Relaxed structures: LaPt2GeSi

Films of LaPt2GeSi with (100) faces were cut to different thicknesses. Each has the bulk's composition, and bare surfaces. Indices refer to the conventional cell of the ordered crystal (P4/nmm). The in-plane lattice was held at the bulk's, and all atoms relaxed.

The (100) surface of LaPt2GeSi (P4/nmm), 4.4 Å film, relaxed in PBE (GPAW):
10
Lattice="4.3684 0 0 0 10.06 0 0 0 15.1804" pbc="T T F"
Ge 0 8.838 6.191
Si 2.184 5.037 6.457
Pt 0 6.232 6.586
Pt 2.184 9.904 6.711
La 0 2.532 6.785
La 2.184 7.528 8.395
Pt 0 0.156 8.47
Pt 2.184 3.828 8.594
Si 0 5.023 8.723
Ge 2.184 1.222 8.989

The (100) surface of LaPt2GeSi (P4/nmm), 6.5 Å film, relaxed in PBE (GPAW):
15
Lattice="4.3684 0 0 0 10.06 0 0 0 17.3608" pbc="T T F"
Si 2.184 4.999 6.425
Ge 0 8.82 6.393
La 0 2.561 6.515
Pt 0 6.142 6.609
Pt 2.184 9.958 6.713
Pt 0 0.075 8.68
Ge 2.184 1.425 8.68
Pt 2.184 3.896 8.68
Si 0 4.948 8.68
La 2.184 7.525 8.68
Pt 2.184 9.958 10.648
La 0 2.561 10.846
Pt 0 6.142 10.751
Si 2.184 4.999 10.935
Ge 0 8.82 10.968

The (100) surface of LaPt2GeSi (P4/nmm), 8.7 Å film, relaxed in PBE (GPAW):
20
Lattice="4.3684 0 0 0 10.06 0 0 0 19.5412" pbc="T T F"
Si 2.184 4.99 6.413
Ge 0 8.86 6.369
Pt 0 6.15 6.547
La 0 2.587 6.608
Pt 2.184 9.987 6.756
La 2.184 7.472 8.558
Pt 0 0.036 8.696
Pt 2.184 3.902 8.697
Si 0 5.005 8.672
Ge 2.184 1.413 8.794
Ge 0 8.647 10.747
Pt 0 6.158 10.845
Pt 2.184 10.024 10.845
Si 2.184 5.055 10.869
La 0 2.588 10.983
Pt 0 0.073 12.785
La 2.184 7.473 12.933
Pt 2.184 3.91 12.994
Si 0 5.07 13.128
Ge 2.184 1.2 13.172
